Relaxed structures: Sn3S2Se4

Biaxial strain was applied to Sn3S2Se4 in the (100) plane. Positive strain is tensile. Indices refer to the conventional cell of the ordered crystal (C2/m). The atoms and the rest of the lattice relaxed, so that the only stress is the imposed one.

Sn3S2Se4 (C2/m), +0.5% biaxial strain in the (100) plane, relaxed in PBE+D3(BJ) (GPAW):
{"group": "C2/m", "cell": {"a": 13.503, "b": 3.801, "c": 8.905, "beta": 103.97}, "sites": [["S", "4i", 0.0328, 0.5, 0.2997], ["Se", "4i", 0.1452, 0, 0.0173], ["Se", "4i", 0.1824, 0, 0.638], ["Sn", "2b", 0, 0.5, 0], ["Sn", "4i", 0.169, 0, 0.33]]}

Sn3S2Se4 (C2/m), +1% biaxial strain in the (100) plane, relaxed in PBE+D3(BJ) (GPAW):
{"group": "C2/m", "cell": {"a": 13.451, "b": 3.82, "c": 8.949, "beta": 104.25}, "sites": [["S", "4i", 0.0326, 0.5, 0.2984], ["Se", "4i", 0.1456, 0, 0.0186], ["Se", "4i", 0.1819, 0, 0.6365], ["Sn", "2b", 0, 0.5, 0], ["Sn", "4i", 0.1692, 0, 0.33]]}

Sn3S2Se4 (C2/m), +1.5% biaxial strain in the (100) plane, relaxed in PBE+D3(BJ) (GPAW):
{"group": "C2/m", "cell": {"a": 13.399, "b": 3.839, "c": 8.993, "beta": 104.54}, "sites": [["S", "4i", 0.0323, 0.5, 0.297], ["Se", "4i", 0.1461, 0, 0.0199], ["Se", "4i", 0.1813, 0, 0.635], ["Sn", "2b", 0, 0.5, 0], ["Sn", "4i", 0.1694, 0, 0.3299]]}

Sn3S2Se4 (C2/m), +1.5% biaxial strain in the (100) plane, other dimensions held, relaxed in PBE+D3(BJ) (GPAW):
{"group": "C2/m", "cell": {"a": 13.565, "b": 3.839, "c": 8.993, "beta": 103.91}, "sites": [["S", "4i", 0.0335, 0.5, 0.298], ["Se", "4i", 0.1446, 0, 0.019], ["Se", "4i", 0.1833, 0, 0.6365], ["Sn", "2b", 0, 0.5, 0], ["Sn", "4i", 0.1689, 0, 0.33]]}
